Crystal record: CdZnSb3I (Cc)

The starting structure is that of Cd2As3I (Cc), with half of the Cd replaced by Zn and As replaced by Sb in one ordered arrangement.

Method
The geometry is from LDA (VASP, 450 eV cutoff) under symmetry constraints. Values from the machine-learned potential PET-MAD-S 1.6+D3(BJ) follow a separate relaxation.

Computing times, on virtual CPUs of a shared server
Method | k-points | One run
LDA (VASP) | 4×4×3 | 3.7 min on 1 CPU
PET-MAD-S 1.6+D3(BJ) | n/a | under 1 s on 1 CPU
One run is the wall time to compute the 12-atom cell from scratch, at fixed geometry with those k-points, plus any analysis of its bands, orbitals and charges, which differs between methods.

Spin-orbit coupling is left out of the properties listed below, though the crystal holds I. The formation energy's elemental references include the I2 molecule. In LDA, the conduction edge lies off the points of symmetry and was only roughly located, which at times puts the electron mass 10% or more off.

Structure
The crystal is monoclinic (Cc). Its primitive cell in extended XYZ format, in Å:
12
Lattice="4.2626 -4.9994 -0.0504 4.2626 4.9994 -0.0504 -1.5592 0 8.3266" pbc="T T T"
Zn 2.554 -3.591 8.244
Zn 3.333 3.591 4.081
Cd 2.961 1.464 7.506
Cd 3.74 -1.464 3.342
Sb 4.074 -0.549 6.044
Sb 4.854 0.549 1.881
Sb 5.629 2.346 3.891
Sb 4.849 -2.346 8.054
Sb 6.679 0.417 5.695
Sb 7.458 -0.417 1.531
I 1.574 1.56 3.829
I 0.794 -1.56 7.992

Zn has 1 I at 2.70 and 3 Sb at 2.62 to 2.69 Å; Cd has 1 I at 2.91 and 3 Sb at 2.72 to 2.87 Å.

Stability
At 0 K, LDA finds no imaginary vibration at the zone centre.

Properties
Property | LDA | PET-MAD-S 1.6+D3(BJ)
Band gap (eV) | 0.88 | n/a
Formation energy (eV/atom) | −0.194 | −0.255
Volume per atom (Å³) | 29.51 | 30.74
Bulk modulus (GPa) | 34 | 30
Harmonic-mean electron mass (m_e) | 0.215 | n/a
Shear modulus (GPa) | 18 | 17
Debye temperature from elasticity (K) | 182 | 178
Highest TO phonon at Γ (cm⁻¹) | 205 | 199

In LDA the gap is indirect; the valence edge is mainly Sb p and I p.